Relaxed structures: Cs2LiInCl6

One point defect at a time was put into Cs2LiInCl6: Cs vacancy; H interstitial. The perfect cell has 30 atoms. Its lattice was held, and the atoms relaxed.

A neutral Cs vacancy in Cs2LiInCl6 (Fm-3m), 30-atom cell, spin-polarized, relaxed in PBEsol (VASP):
{"group": "I-4m2", "cell": {"a": 7.229, "c": 30.67}, "sites": [["Cl", "4e", 0, 0, 0.082], ["Cl", "4e", 0, 0, 0.2513], ["Cl", "4e", 0, 0, 0.4156], ["Cl", "8g", 0.2472, 0.2472, 0], ["Cl", "16j", 0.244, 0.2496, 0.3347], ["Cs", "2c", 0, 0.5, 0.25], ["Cs", "4f", 0, 0.5, 0.0824], ["Cs", "4f", 0, 0.5, 0.5844], ["In", "2a", 0, 0, 0], ["In", "4e", 0, 0, 0.3324], ["Li", "2b", 0, 0, 0.5], ["Li", "4e", 0, 0, 0.1709]]}

A neutral H interstitial in Cs2LiInCl6 (Fm-3m), 30-atom cell, relaxed in PBEsol (VASP):
31
Lattice="5.1117 -5.1117 0 5.1117 5.1117 0 0 5.1117 15.3351" pbc="T T T"
Cl 2.508 0.02 0.032
Cl 7.716 0.02 0.032
Cl 5.112 2.641 0.038
Cl 5.112 -2.571 0.057
Li 5.112 0.005 0.052
Cl 5.112 -0.046 2.471
Cs 2.675 2.573 2.545
Cs 7.549 2.573 2.545
Cl 5.112 5.139 2.559
H 5.112 -3.85 3.716
Cl 5.112 -2.932 4.842
In 5.112 -0.001 5.135
Cl 5.112 2.543 5.149
Cl 2.471 -0.143 5.152
Cl 7.753 -0.143 5.152
Li 5.112 4.843 5.514
Cs 2.6 2.482 7.748
Cs 7.624 2.482 7.748
Cl 5.112 -0.165 7.802
Cl 5.112 5.151 7.834
Li 5.112 -0.055 10.213
Cl 5.112 2.569 10.279
Cl 2.598 5.078 10.318
Cl 7.626 5.078 10.318
Cl 5.112 7.598 10.349
In 5.112 5.086 10.358
Cl 5.112 0.021 12.759
Cs 2.553 2.551 12.817
Cs 7.671 2.551 12.817
Cl 5.112 5.08 12.874
In 5.112 0.05 15.244
